Trigonal CuSnCl6 from first principles

This crystal was modelled from CdSnCl6 (R-3) by replacing Cd by Cu.

We optimised the atoms and lattice with plane-wave r2SCAN in our DFT code, keeping the symmetry. For comparison we relaxed it with PBEsol (our DFT code) and the machine-learned potential SevenNet-l3i5.

Computing times, on virtual CPUs of a shared AMD EPYC server
Method | k-points | One run
r2SCAN (our DFT code) | 7×7×7 | 2 min on 1 CPU
PBEsol (our DFT code) | 7×7×7 | 1.8 min on 1 CPU
r2SCAN (our DFT code, second run) | 7×7×7 | 78 s on 1 CPU
SevenNet-l3i5 | n/a | under 1 s on 1 CPU
One run is the wall time to compute the 8-atom cell from scratch, at fixed geometry with those k-points, plus any analysis of its bands, orbitals and charges, which differs between methods.

A machine-learned potential finds that this structure, once disturbed, distorts and gains at least 40 meV per atom. r2SCAN tends to overstate a metal's moments. r2SCAN often misses the gap of magnetic compounds like this one. The density of states is a broadened average over interpolated bands, and can be 20% or more from the value at the Fermi level itself. Bulk CuSnCl6 was computed with parallel spins. At its relaxed geometry under PBEsol, the lower of two antiparallel starts ends about 20 meV per magnetic atom higher, and no other order was tried.

The crystal is trigonal (R-3). Its primitive cell in fractional coordinates:
a, b, c = 6.616, 6.616, 6.616 Å; α, β, γ = 55.4°, 55.4°, 55.4°
Cl 0.9069 0.2481 0.5973
Cl 0.0931 0.7519 0.4027
Cl 0.2481 0.5973 0.9069
Cl 0.7519 0.4027 0.0931
Cl 0.5973 0.9069 0.2481
Cl 0.4027 0.0931 0.7519
Cu 0 0 0
Sn 0.5 0.5 0.5

Property | r2SCAN | PBEsol | SevenNet-l3i5
Formation energy (eV/atom) | −0.874 | −0.734 | −0.716
Spin moment per atom (μB) | 0.12 | 0.12 | n/a
Volume per atom (Å³) | 22.85 | 22.29 | 23.41
Density of states at E_F (states/eV per atom) | 0.61 | 0.62 | n/a

It has no band gap in r2SCAN, and the states at the Fermi level are mainly Cu d and Cl p. The hybrid HSE06 in our DFT code has no result, as its electronic state failed the program's own checks. The hybrid HSE06 in the program VASP has no result, as it failed a test of convergence.

At 0 K, r2SCAN finds it unstable, with imaginary vibration at the zone centre (down to 511i cm⁻¹).